Relaxed structures: GdNbO4

In GdNbO4, one O atom in 16 (3-fold site) was replaced by C or Br. All runs used one cell of 24 atoms, in which the atoms and the lattice relaxed.

Br substituting for O (3-fold site) in GdNbO4 (C2/c), 1 in 16, spin-polarized, relaxed in PBEsol:
24
Lattice="0.3093 -5.5823 3.7484 0.0439 5.7573 4.0138 -7.2165 0.1696 -0.0053" pbc="T T T"
O -2.366 -0.372 0.791
Nb -4.591 1.307 0.932
O -6.408 -0.12 1.039
Br -4.911 -2.483 2.579
O -4.315 0.416 2.626
O -1.224 3.506 2.642
Gd -2.422 -1.309 2.92
Nb -6.457 -0.524 2.932
Gd -6.223 4.375 3.041
O -0.889 0.544 3.079
O -0.435 -2.149 3.279
O -4.033 3.434 3.359
O -2.765 -3.204 4.443
O -6.526 2.536 4.447
Gd -0.602 -3.987 4.694
O -5.921 -0.123 4.715
Gd -4.22 1.458 4.66
Nb -0.795 1.385 4.929
O -2.505 -0.153 5
O -5.643 -3.136 5.288
O -2.169 2.547 5.267
O -0.447 0.64 6.612
Nb -2.332 -0.95 6.833
O -4.159 0.495 6.977
